Relaxed structures: Cu2HgGeSe2Te2

In Cu2HgGeSe2Te2, one Hg atom in 4 was replaced by Cd or In. All runs used one cell of 32 atoms, in which the atoms and the lattice relaxed.

Cd substituting for Hg in Cu2HgGeSe2Te2 (C2), 1 in 4, relaxed in r2SCAN:
32
Lattice="-2.694 5.9935 5.339 -2.694 -5.9935 5.339 12.9081 0 0.0219" pbc="T T T"
Cu 2.485 -0.019 1.481
Se 7.102 -1.573 2.138
Se 0.657 1.424 2.129
Ge 5.1 -2.847 2.684
Ge -1.343 0.156 2.672
Se 3.102 -1.572 3.216
Se 9.562 1.422 3.232
Cu 1.284 -3.024 3.863
Cu 7.736 -0.021 3.879
Cu 1.276 2.973 3.867
Te -0.517 -1.364 4.648
Te -0.522 4.635 4.646
Te 5.91 -4.367 4.663
Te 5.935 1.635 4.661
Hg -2.694 -3.007 5.339
Hg 3.76 -0.016 5.35
Hg -2.694 2.984 5.339
Cd 3.76 5.916 5.35
Te 1.61 -4.367 6.037
Te 1.585 1.635 6.038
Te 8.037 -1.364 6.052
Te 8.043 4.635 6.054
Cu 6.237 -3.024 6.836
Cu -0.216 -0.021 6.821
Cu 6.244 2.973 6.833
Se 4.418 -1.572 7.484
Se -2.042 1.422 7.468
Ge 2.42 -2.847 8.015
Ge 8.863 0.156 8.028
Se 0.418 -1.573 8.561
Se 6.863 1.424 8.571
Cu 5.035 -0.019 9.219

Cd substituting for Hg in Cu2HgGeSe2Te2 (C2), 1 in 4, relaxed in PBEsol:
32
Lattice="-2.6748 5.943 5.3001 -2.6748 -5.943 5.3001 12.8137 0 0.0206" pbc="T T T"
Cu 2.463 -0.026 1.475
Se 7.078 -1.546 2.11
Se 0.677 1.425 2.103
Ge 5.064 -2.816 2.662
Ge -1.333 0.161 2.652
Se 3.052 -1.546 3.203
Se 9.466 1.423 3.217
Cu 1.275 -3.006 3.833
Cu 7.681 -0.028 3.844
Cu 1.27 2.941 3.835
Te 5.883 -4.341 4.639
Te -0.5 -1.361 4.626
Te 5.904 1.609 4.639
Te -0.505 4.586 4.624
Hg -2.675 -2.981 5.3
Hg 3.732 -0.019 5.31
Hg -2.675 2.96 5.3
Cd 3.732 5.879 5.31
Te 1.581 -4.341 5.982
Te 7.964 -1.361 5.995
Te 1.561 1.609 5.982
Te 7.969 4.586 5.996
Cu 6.189 -3.006 6.788
Cu -0.217 -0.028 6.777
Cu 6.194 2.941 6.786
Se 4.412 -1.546 7.418
Se -2.002 1.423 7.404
Ge 2.4 -2.816 7.958
Ge 8.798 0.161 7.969
Se 0.386 -1.546 8.51
Se 6.787 1.425 8.517
Cu 5.001 -0.026 9.146

Cd substituting for Hg in Cu2HgGeSe2Te2 (C2), 1 in 4, relaxed in HSE06:
32
Lattice="-2.696 6.0027 5.3507 -2.696 -6.0027 5.3507 12.9562 0 0.0415" pbc="T T T"
Cu 2.493 -0.022 1.499
Se 7.094 -1.585 2.145
Se 0.619 1.419 2.12
Ge 5.127 -2.862 2.702
Ge -1.346 0.146 2.677
Se 3.162 -1.581 3.248
Se 9.644 1.419 3.272
Cu 1.296 -3.031 3.871
Cu 7.774 -0.024 3.895
Cu 1.29 2.974 3.871
Te -0.527 -1.357 4.643
Te -0.531 4.65 4.644
Te 5.933 -4.363 4.668
Te 5.948 1.646 4.666
Hg -2.696 -2.999 5.351
Hg 3.782 -0.004 5.371
Hg -2.696 3.002 5.351
Cd 3.782 5.939 5.371
Te 1.632 -4.363 6.075
Te 8.092 -1.357 6.1
Te 1.616 1.646 6.077
Te 8.095 4.65 6.099
Cu -0.209 -0.024 6.848
Cu 6.268 -3.031 6.872
Cu 6.275 2.974 6.871
Se 4.402 -1.581 7.495
Se -2.08 1.419 7.471
Ge 2.437 -2.862 8.041
Ge 8.91 0.146 8.066
Se 0.471 -1.585 8.598
Se 6.946 1.419 8.623
Cu 5.071 -0.022 9.244

Cd substituting for Hg in Cu2HgGeSe2Te2 (C2), 1 in 4, relaxed in HSE12:
32
Lattice="-2.6909 5.9924 5.3404 -2.6909 -5.9924 5.3404 12.952 0 0.0517" pbc="T T T"
Cu 2.492 -0.022 1.5
Se 7.083 -1.584 2.145
Se 0.609 1.415 2.116
Ge 5.128 -2.858 2.702
Ge -1.343 0.144 2.672
Se 3.175 -1.581 3.248
Se 9.654 1.415 3.276
Cu 1.299 -3.025 3.865
Cu 7.775 -0.023 3.894
Cu 1.293 2.97 3.866
Te -0.53 -1.352 4.631
Te -0.533 4.644 4.632
Te 5.93 -4.353 4.66
Te 5.943 1.645 4.658
Hg -2.691 -2.996 5.34
Hg -2.691 2.996 5.34
Hg 3.785 -0.005 5.366
Cd 3.785 5.93 5.366
Te 1.64 -4.353 6.072
Te 8.1 -1.352 6.101
Te 1.628 1.645 6.075
Te 8.104 4.644 6.101
Cu -0.204 -0.023 6.839
Cu 6.271 -3.025 6.867
Cu 6.277 2.97 6.867
Se 4.396 -1.581 7.485
Se -2.084 1.415 7.456
Ge 2.442 -2.858 8.031
Ge 8.914 0.144 8.061
Se 0.487 -1.584 8.587
Se 6.961 1.415 8.617
Cu 5.078 -0.022 9.232

In substituting for Hg in Cu2HgGeSe2Te2 (C2), 1 in 4, relaxed in r2SCAN:
32
Lattice="-2.7128 6.0103 5.3479 -2.7128 -6.0103 5.3479 12.9852 0 0.0154" pbc="T T T"
Cu 2.482 -0.022 1.475
Se 7.166 -1.564 2.119
Se 0.674 1.442 2.138
Ge 5.073 -2.844 2.673
Ge -1.33 0.151 2.688
Se 3.068 -1.563 3.23
Se 9.641 1.428 3.229
Cu 1.263 -3.035 3.872
Cu 7.805 -0.001 3.862
Cu 1.257 2.997 3.891
Te 5.944 -4.404 4.678
Te -0.531 -1.381 4.69
Te 5.981 1.616 4.677
Te -0.554 4.646 4.654
Hg -2.713 -3.031 5.348
Hg -2.713 2.982 5.348
Hg 3.78 -0.008 5.356
In 3.78 5.924 5.356
Te 1.615 -4.404 6.033
Te 8.091 -1.381 6.021
Te 1.578 1.616 6.034
Te 8.114 4.646 6.058
Cu 6.296 -3.035 6.839
Cu -0.245 -0.001 6.849
Cu 6.303 2.997 6.82
Se 4.492 -1.563 7.481
Se -2.082 1.428 7.482
Ge 2.487 -2.844 8.038
Ge 8.89 0.151 8.024
Se 0.394 -1.564 8.592
Se 6.886 1.442 8.573
Cu 5.078 -0.022 9.236

In substituting for Hg in Cu2HgGeSe2Te2 (C2), 1 in 4, relaxed in PBEsol:
32
Lattice="-2.6917 5.9601 5.3087 -2.6917 -5.9601 5.3087 12.8857 0 0.0159" pbc="T T T"
Cu 2.46 -0.026 1.473
Se 7.137 -1.555 2.112
Se 0.693 1.445 2.113
Ge 5.035 -2.815 2.653
Ge -1.322 0.156 2.666
Se 3.022 -1.539 3.218
Se 9.54 1.432 3.213
Cu 1.256 -3.014 3.844
Cu 7.744 -0.007 3.829
Cu 1.25 2.963 3.861
Te 5.922 -4.367 4.647
Te -0.534 4.599 4.635
Te -0.516 -1.376 4.668
Te 5.944 1.591 4.652
Hg -2.692 -3.006 5.309
Hg 3.751 -0.012 5.317
Hg -2.692 2.957 5.309
In 3.751 5.878 5.317
Te 1.581 -4.367 5.986
Te 8.018 -1.376 5.966
Te 1.558 1.591 5.981
Te 8.037 4.599 5.998
Cu 6.246 -3.014 6.789
Cu -0.242 -0.007 6.804
Cu 6.252 2.963 6.772
Se 4.48 -1.539 7.415
Se -2.037 1.432 7.42
Ge 2.467 -2.815 7.98
Ge 8.824 0.156 7.967
Se 0.365 -1.555 8.521
Se 6.81 1.445 8.52
Cu 5.042 -0.026 9.161

In substituting for Hg in Cu2HgGeSe2Te2 (C2), 1 in 4, relaxed in HSE06:
32
Lattice="-2.7163 6.0322 5.3702 -2.7163 -6.0322 5.3702 12.9885 0 0.0087" pbc="T T T"
Cu 2.482 -0.025 1.486
Se 7.114 -1.578 2.115
Se 0.63 1.438 2.129
Ge 5.083 -2.872 2.683
Ge -1.335 0.143 2.697
Se 3.122 -1.577 3.253
Se 9.682 1.428 3.254
Cu 1.27 -3.049 3.874
Cu 7.809 -0.004 3.872
Cu 1.26 3.004 3.893
Te 5.925 -4.41 4.68
Te -0.543 -1.375 4.684
Te 5.964 1.632 4.678
Te -0.564 4.674 4.654
Hg -2.716 -3.025 5.37
Hg 3.778 0 5.375
Hg -2.716 3.011 5.37
In 3.778 5.952 5.375
Te 1.631 -4.41 6.069
Te 8.099 -1.375 6.065
Te 1.592 1.632 6.071
Te 8.12 4.674 6.096
Cu 6.286 -3.049 6.875
Cu -0.253 -0.004 6.877
Cu 6.296 3.004 6.857
Se 4.434 -1.577 7.496
Se -2.126 1.428 7.495
Ge 2.473 -2.872 8.067
Ge 8.891 0.143 8.052
Se 0.442 -1.578 8.634
Se 6.926 1.438 8.62
Cu 5.074 -0.025 9.263

In substituting for Hg in Cu2HgGeSe2Te2 (C2), 1 in 4, relaxed in HSE12:
32
Lattice="-2.7115 6.0241 5.3619 -2.7115 -6.0241 5.3619 12.9747 0 0.0133" pbc="T T T"
Cu 2.48 -0.024 1.484
Se 7.095 -1.575 2.111
Se 0.62 1.432 2.125
Ge 5.082 -2.87 2.683
Ge -1.332 0.142 2.693
Se 3.133 -1.577 3.251
Se 9.684 1.423 3.255
Cu 1.272 -3.044 3.866
Cu 7.803 -0.003 3.869
Cu 1.261 3.001 3.885
Te -0.567 4.67 4.641
Te 5.912 -4.403 4.673
Te -0.545 -1.37 4.671
Te 5.953 1.635 4.668
Hg -2.711 -3.021 5.362
Hg 3.776 0 5.369
Hg -2.711 3.007 5.362
In 3.776 5.944 5.369
Te 1.64 -4.403 6.064
Te 8.097 -1.37 6.066
Te 1.598 1.635 6.069
Te 8.119 4.67 6.096
Cu 6.28 -3.044 6.871
Cu -0.251 -0.003 6.868
Cu 6.29 3.001 6.852
Se 4.419 -1.577 7.486
Se -2.132 1.423 7.482
Ge 8.884 0.142 8.044
Ge 2.47 -2.87 8.054
Se 0.457 -1.575 8.626
Se 6.932 1.432 8.612
Cu 5.072 -0.024 9.253
